Relaxed structures: GeSi8C

One point defect at a time was put into GeSi8C: Si vacancy (site 2 of 8); Ge interstitial. The perfect cell has 50 atoms. Its lattice was held, and the atoms relaxed.

GeSi8C (Imm2), relaxed in r2SCAN:
{"group": "Imm2", "cell": {"a": 3.703, "b": 3.709, "c": 26.391}, "sites": [["C", "2a", 0, 0, 0.9008], ["Ge", "2a", 0, 0, 0.3095], ["Si", "2a", 0, 0, 0.0965], ["Si", "2a", 0, 0, 0.4909], ["Si", "2a", 0, 0, 0.7024], ["Si", "2b", 0, 0.5, 0.1494], ["Si", "2b", 0, 0.5, 0.3638], ["Si", "2b", 0, 0.5, 0.5435], ["Si", "2b", 0, 0.5, 0.7551], ["Si", "2b", 0, 0.5, 0.9381]]}

GeSi8C (Imm2), relaxed in PBEsol:
{"group": "Imm2", "cell": {"a": 3.697, "b": 3.697, "c": 26.321}, "sites": [["C", "2a", 0, 0, 0.9009], ["Ge", "2a", 0, 0, 0.31], ["Si", "2a", 0, 0, 0.0962], ["Si", "2a", 0, 0, 0.4904], ["Si", "2a", 0, 0, 0.7025], ["Si", "2b", 0, 0.5, 0.1493], ["Si", "2b", 0, 0.5, 0.3648], ["Si", "2b", 0, 0.5, 0.5431], ["Si", "2b", 0, 0.5, 0.7554], ["Si", "2b", 0, 0.5, 0.9374]]}

A neutral Si vacancy (site 2 of 8) in GeSi8C (Imm2), 50-atom cell, relaxed in r2SCAN:
49
Lattice="-7.4061 3.7094 0 -3.703 -7.4187 0 -5.5545 -1.8547 13.1953" pbc="T T T"
Si -9.309 -3.709 1.131
Si -9.206 0 1.131
Si -5.555 0.011 1.15
Si -1.851 -0.011 1.15
Si -5.555 -3.709 1.19
Si -7.47 -3.71 2.522
Si -3.639 -3.709 2.522
Si -3.703 0 2.549
Si -11.132 -3.719 2.582
Si -7.383 0.01 2.582
Si -7.389 -5.55 3.939
Si -7.402 -1.881 3.949
Si -3.72 -1.869 3.939
Si -11.113 -1.829 3.949
Si -7.406 1.855 4.007
Si -5.549 -5.088 5.315
Si -5.56 -2.331 5.315
Si -9.217 -5.704 5.375
Si -9.258 -1.855 5.368
Si -9.298 1.994 5.375
Si -12.915 -3.419 6.693
Si -5.6 -0.29 6.693
Si -9.011 -3.769 6.751
Si -9.504 0.06 6.751
Ge -7.406 -7.419 8.13
Ge -11 -3.678 8.13
Ge -7.515 -0.032 8.13
Ge -6.982 -3.711 8.192
Ge -11.533 0.002 8.192
Si -11.109 -5.564 9.554
Si -7.38 -5.57 9.606
Si -11.126 -1.856 9.619
Si -7.389 -1.854 9.619
Si -11.135 1.861 9.606
C -12.949 -5.592 10.551
C -9.269 -5.536 10.551
C -12.96 -1.936 10.59
C -9.258 -1.855 10.577
C -5.555 -1.774 10.59
Si -9.263 -7.38 11.565
Si -12.955 -3.748 11.565
Si -9.271 -3.71 11.55
Si -12.961 0 11.552
Si -9.244 0 11.55
Si -14.812 -3.709 12.948
Si -7.406 -3.709 12.941
Si -11.109 -0.001 12.941
Si -11.109 -7.403 12.976
Si -11.109 -3.725 12.976

A neutral Si vacancy (site 2 of 8) in GeSi8C (Imm2), 50-atom cell, relaxed in PBEsol:
49
Lattice="-7.393 3.6969 0 -3.6965 -7.3937 0 -5.5448 -1.8484 13.1606" pbc="T T T"
Si -9.297 -3.696 1.123
Si -9.186 -0.001 1.123
Si -5.545 0.015 1.139
Si -1.848 -0.015 1.139
Si -5.545 -3.697 1.19
Si -7.459 -3.699 2.521
Si -3.63 -3.695 2.521
Si -3.696 0 2.544
Si -11.117 -3.705 2.579
Si -7.365 0.008 2.579
Si -7.359 -5.533 3.945
Si -3.731 -1.861 3.945
Si -7.374 -1.876 3.955
Si -11.109 -1.821 3.955
Si -7.393 1.848 4.004
Si -9.196 -5.699 5.368
Si -5.539 -5.031 5.352
Si -5.55 -2.363 5.352
Si -9.241 -1.848 5.357
Si -9.286 2.002 5.368
Si -8.984 -3.763 6.736
Si -12.889 -3.388 6.681
Si -5.593 -0.308 6.681
Si -9.499 0.066 6.736
Ge -7.393 -7.394 8.115
Ge -10.974 -3.663 8.113
Ge -6.942 -3.698 8.143
Ge -11.541 0.001 8.143
Ge -7.508 -0.034 8.113
Si -11.09 -5.545 9.545
Si -7.37 -5.542 9.592
Si -7.378 -1.856 9.605
Si -11.105 -1.841 9.605
Si -11.113 1.845 9.592
C -12.924 -5.578 10.515
C -9.255 -5.512 10.515
C -9.241 -1.848 10.544
C -12.938 -1.925 10.552
C -5.545 -1.772 10.552
Si -9.247 -7.352 11.511
Si -12.932 -3.739 11.511
Si -9.259 -3.695 11.5
Si -12.938 0 11.487
Si -9.224 -0.002 11.5
Si -11.088 -7.377 12.933
Si -14.786 -3.697 12.901
Si -11.091 -3.714 12.933
Si -7.391 -3.698 12.889
Si -11.092 0.001 12.889

A neutral Ge interstitial in GeSi8C (Imm2), 50-atom cell, relaxed in r2SCAN:
51
Lattice="-7.4061 3.7094 0 -3.703 -7.4187 0 -5.5545 -1.8547 13.1953" pbc="T T T"
Si -5.445 -3.657 1.104
Si -9.208 -3.596 1.08
Si -9.298 0.032 1.058
Si -5.565 0.039 1.139
Si -1.83 0.026 1.197
Si -11.049 -3.651 2.502
Si -7.336 -3.644 2.464
Si -7.44 0.024 2.476
Si -3.704 0.019 2.527
Si -3.658 -3.668 2.555
Si -7.349 -5.512 3.868
Si -11.086 -1.837 3.915
Si -7.383 -1.821 3.896
Si -3.66 -1.799 3.925
Si -7.37 1.886 3.852
Si -9.215 -5.534 5.237
Si -5.527 -5.551 5.318
Si -9.244 -1.893 5.29
Si -5.518 -1.776 5.285
Si -9.187 1.903 5.276
Si -5.496 -3.639 6.629
Si -9.251 -0.003 6.582
Si -12.864 -3.708 6.723
Si -9.248 -3.75 6.701
Si -5.513 0.086 6.675
Ge -7.43 0.022 8.012
Ge -7.354 -7.454 8.102
Ge -7.341 -3.634 8.053
Ge -11.059 0.037 8.07
Ge -11.024 -3.741 8.249
Ge -6.805 -5.542 9.439
Si -7.356 -1.793 9.507
Si -11.457 -5.687 9.579
Si -10.892 -1.769 9.558
Si -11.167 1.849 9.572
C -10.004 -6.288 10.549
C -5.565 -2.022 10.513
C -9.134 -1.505 10.521
C -13.131 -5.503 10.556
Si -8.771 -5.051 10.565
C -12.562 -1.816 10.592
Si -9.393 -7.76 11.493
Si -12.891 -3.658 11.522
Si -12.875 -0.033 11.529
Si -9.188 -3.076 11.61
Si -9.245 0.176 11.57
Si -14.853 -3.636 12.789
Si -11.04 -3.643 12.916
Si -7.342 -3.626 12.933
Si -11.108 -7.423 13
Si -11.08 0.062 12.976

A neutral Ge interstitial in GeSi8C (Imm2), 50-atom cell, relaxed in PBEsol:
51
Lattice="-7.393 3.6969 0 -3.6965 -7.3937 0 -5.5448 -1.8484 13.1606" pbc="T T T"
Si -9.299 0.028 1.049
Si -9.187 -3.569 1.061
Si -5.419 -3.644 1.103
Si -5.562 0.03 1.126
Si -1.832 0.016 1.188
Si -7.318 -3.627 2.443
Si -11.026 -3.632 2.481
Si -7.439 0.017 2.457
Si -3.705 0.011 2.513
Si -3.649 -3.654 2.569
Si -7.327 -5.492 3.843
Si -7.359 1.881 3.824
Si -11.074 -1.839 3.915
Si -7.374 -1.816 3.884
Si -3.652 -1.786 3.931
Si -9.197 -5.517 5.2
Si -5.526 -5.538 5.317
Si -9.229 -1.899 5.28
Si -5.516 -1.768 5.277
Si -9.159 1.907 5.266
Si -5.498 -3.626 6.623
Si -9.236 -0.003 6.558
Si -9.238 -3.753 6.683
Si -12.832 -3.696 6.729
Si -5.506 0.097 6.652
Ge -11.039 0.04 8.05
Ge -7.417 0.027 7.993
Ge -7.352 -7.442 8.086
Ge -7.344 -3.623 8.051
Ge -10.991 -3.729 8.25
Ge -6.771 -5.536 9.42
Si -10.85 -1.755 9.545
Si -7.341 -1.78 9.5
Si -11.451 -5.663 9.566
Si -11.162 1.837 9.567
C -9.997 -6.272 10.534
C -13.124 -5.467 10.536
Si -8.747 -5.029 10.549
C -5.561 -2.035 10.481
C -9.102 -1.47 10.488
C -12.517 -1.819 10.573
Si -9.376 -7.754 11.46
Si -12.864 -3.644 11.476
Si -12.851 -0.051 11.486
Si -9.225 0.198 11.535
Si -9.171 -3.037 11.575
Si -14.83 -3.611 12.73
Si -11.015 -3.641 12.867
Si -7.329 -3.623 12.883
Si -11.062 0.062 12.939
Si -11.088 -7.396 12.965
